Computed properties of Hf2ZrSnS8 (P2/m)

The starting structure is that of HfS2 (P-3m1), with 1/4 of the Hf replaced by Zr and 1/4 of the Hf replaced by Sn in one ordered arrangement.

How was it computed?
The geometry is from PBE+D3(BJ) (GPAW, 550 eV cutoff) under symmetry constraints. Single-point runs followed with r2SCAN (VASP). Values from the machine-learned potential MACE-MPA-0+D3(BJ) follow a separate relaxation.

Computing times, on virtual CPUs of a shared server
Method | k-points | One run
PBE+D3(BJ) (GPAW) | 5×8×3 | 2.8 min on 6 CPUs
r2SCAN (VASP) | 5×8×3 | not given
MACE-MPA-0+D3(BJ) | n/a | under 1 s on 1 CPU
One run is the wall time to compute the 12-atom cell from scratch, at fixed geometry with those k-points, plus any analysis of its bands, orbitals and charges, which differs between methods.

The formation energy's elemental references include the S8 molecule.

Where are the atoms?
{"space_group": "P2/m (No. 10)", "abc_angstrom": [6.306, 3.624, 11.54], "angles": [90, 90.8, 90], "sites": [["S", "2n", 0.1619, 0.5, 0.6288], ["S", "2n", 0.17, 0.5, 0.1257], ["S", "2m", 0.3351, 0, 0.3715], ["S", "2m", 0.6705, 0, 0.125], ["Zr", "1c", 0, 0, 0.5], ["Sn", "1h", 0.5, 0.5, 0.5], ["Hf", "1a", 0, 0, 0], ["Hf", "1e", 0.5, 0.5, 0]]}

Hf has 6 S at 2.54 to 2.55 Å; Zr has 6 S at 2.55 to 2.60 Å; Sn has 6 S at 2.55 to 2.62 Å.

What is known of its stability?
At 0 K, MACE-MPA-0+D3(BJ) finds no imaginary vibration in a supercell of 48 atoms.

What does the calculation predict?
Property | PBE+D3(BJ) | MACE-MPA-0+D3(BJ) | r2SCAN
Band gap (eV) | 0.00 | n/a | 0.26
Formation energy (eV/atom) | −1.377 | −1.371 | n/a
Volume per atom (Å³) | 21.97 | 22.00 | n/a
Bulk modulus (GPa) | n/a | 45 | n/a

It has no band gap in PBE+D3(BJ).